Relaxed structures: CuI

In CuI, every Cu atom was replaced by Ag or Au. Each began in the structure of CuI, and the atoms and the lattice relaxed within its symmetry.

AgI (F-43m), relaxed in r2SCAN (VASP):
{"group": "F-43m", "cell": {"a": 6.57}, "sites": [["Ag", "4c", 0.25, 0.25, 0.25], ["I", "4a", 0, 0, 0]]}

AuI (F-43m), relaxed in PBE (GPAW):
{"group": "F-43m", "cell": {"a": 6.561}, "sites": [["Au", "4c", 0.25, 0.25, 0.25], ["I", "4a", 0, 0, 0]]}
